Relaxed structures: RhPt2Cu5

In RhPt2Cu5, a fraction x of the Cu atoms was replaced by Ni. Every composition used one cell of 8 atoms with 5 of these sites, and the atoms and the lattice relaxed.

RhPt2Cu5 (I4/mmm), relaxed in r2SCAN (our DFT code):
{"group": "I4/mmm", "cell": {"a": 5.381, "c": 7.099}, "sites": [["Cu", "2b", 0, 0, 0.5], ["Cu", "8f", 0.25, 0.25, 0.25], ["Pt", "4c", 0, 0.5, 0], ["Rh", "2a", 0, 0, 0]]}

RhPt2Cu5 (I4/mmm), relaxed in PBEsol (our DFT code):
{"group": "I4/mmm", "cell": {"a": 5.347, "c": 7.082}, "sites": [["Cu", "2b", 0, 0, 0.5], ["Cu", "8f", 0.25, 0.25, 0.25], ["Pt", "4c", 0, 0.5, 0], ["Rh", "2a", 0, 0, 0]]}

RhPt2Cu5 (I4/mmm), relaxed in vdW-DF3-opt1 (Quantum ESPRESSO):
{"group": "I4/mmm", "cell": {"a": 5.371, "c": 7.073}, "sites": [["Cu", "2b", 0, 0, 0.5], ["Cu", "8f", 0.25, 0.25, 0.25], ["Pt", "4c", 0, 0.5, 0], ["Rh", "2a", 0, 0, 0]]}

RhPt2Cu5 (I4/mmm), relaxed in r2SCAN+rVV10 (our DFT code):
{"group": "I4/mmm", "cell": {"a": 5.363, "c": 7.06}, "sites": [["Cu", "2b", 0, 0, 0.5], ["Cu", "8f", 0.25, 0.25, 0.25], ["Pt", "4c", 0, 0.5, 0], ["Rh", "2a", 0, 0, 0]]}

RhPt2Cu4Ni (I4/mmm), relaxed in PBEsol (our DFT code):
{"group": "I4/mmm", "cell": {"a": 5.284, "c": 7.19}, "sites": [["Cu", "8f", 0.25, 0.25, 0.25], ["Ni", "2b", 0, 0, 0.5], ["Pt", "4c", 0, 0.5, 0], ["Rh", "2a", 0, 0, 0]]}

RhPt2Cu4Ni (I4/mmm), relaxed in r2SCAN+rVV10 (our DFT code):
{"group": "I4/mmm", "cell": {"a": 5.298, "c": 7.171}, "sites": [["Cu", "8f", 0.25, 0.25, 0.25], ["Ni", "2b", 0, 0, 0.5], ["Pt", "4c", 0, 0.5, 0], ["Rh", "2a", 0, 0, 0]]}

RhPt2Cu2Ni3 (C2/m), relaxed in PBEsol (our DFT code):
{"group": "C2/m", "cell": {"a": 7.104, "b": 7.47, "c": 5.118, "beta": 133.79}, "sites": [["Cu", "2b", 0, 0.5, 0], ["Cu", "2d", 0, 0.5, 0.5], ["Ni", "2c", 0, 0, 0.5], ["Ni", "4e", 0.25, 0.25, 0], ["Pt", "4f", 0.25, 0.25, 0.5], ["Rh", "2a", 0, 0, 0]]}

RhPt2Cu2Ni3 (C2/m), relaxed in vdW-DF3-opt1 (Quantum ESPRESSO):
{"group": "C2/m", "cell": {"a": 7.11, "b": 7.499, "c": 5.129, "beta": 133.71}, "sites": [["Cu", "2b", 0, 0.5, 0], ["Cu", "2d", 0, 0.5, 0.5], ["Ni", "2c", 0, 0, 0.5], ["Ni", "4e", 0.25, 0.25, 0], ["Pt", "4f", 0.25, 0.25, 0.5], ["Rh", "2a", 0, 0, 0]]}

RhPt2Cu2Ni3 (C2/m), relaxed in r2SCAN+rVV10 (our DFT code):
{"group": "C2/m", "cell": {"a": 7.078, "b": 7.495, "c": 5.114, "beta": 133.61}, "sites": [["Cu", "2b", 0, 0.5, 0], ["Cu", "2d", 0, 0.5, 0.5], ["Ni", "2c", 0, 0, 0.5], ["Ni", "4e", 0.25, 0.25, 0], ["Pt", "4f", 0.25, 0.25, 0.5], ["Rh", "2a", 0, 0, 0]]}

RhPt2CuNi4 (I4/mmm), spin-polarized, relaxed in PBEsol (our DFT code):
{"group": "I4/mmm", "cell": {"a": 5.238, "c": 7.075}, "sites": [["Cu", "2b", 0, 0, 0.5], ["Ni", "8f", 0.25, 0.25, 0.25], ["Pt", "4c", 0, 0.5, 0], ["Rh", "2a", 0, 0, 0]]}

RhPt2CuNi4 (I4/mmm), spin-polarized, relaxed in r2SCAN+rVV10 (our DFT code):
{"group": "I4/mmm", "cell": {"a": 5.241, "c": 7.173}, "sites": [["Cu", "2b", 0, 0, 0.5], ["Ni", "8f", 0.25, 0.25, 0.25], ["Pt", "4c", 0, 0.5, 0], ["Rh", "2a", 0, 0, 0]]}

RhPt2Ni5 (I4/mmm), spin-polarized, relaxed in PBEsol (our DFT code):
{"group": "I4/mmm", "cell": {"a": 5.213, "c": 7.121}, "sites": [["Ni", "2b", 0, 0, 0.5], ["Ni", "8f", 0.25, 0.25, 0.25], ["Pt", "4c", 0, 0.5, 0], ["Rh", "2a", 0, 0, 0]]}

RhPt2Ni5 (I4/mmm), spin-polarized, relaxed in r2SCAN+rVV10 (our DFT code):
{"group": "I4/mmm", "cell": {"a": 5.24, "c": 7.13}, "sites": [["Ni", "2b", 0, 0, 0.5], ["Ni", "8f", 0.25, 0.25, 0.25], ["Pt", "4c", 0, 0.5, 0], ["Rh", "2a", 0, 0, 0]]}
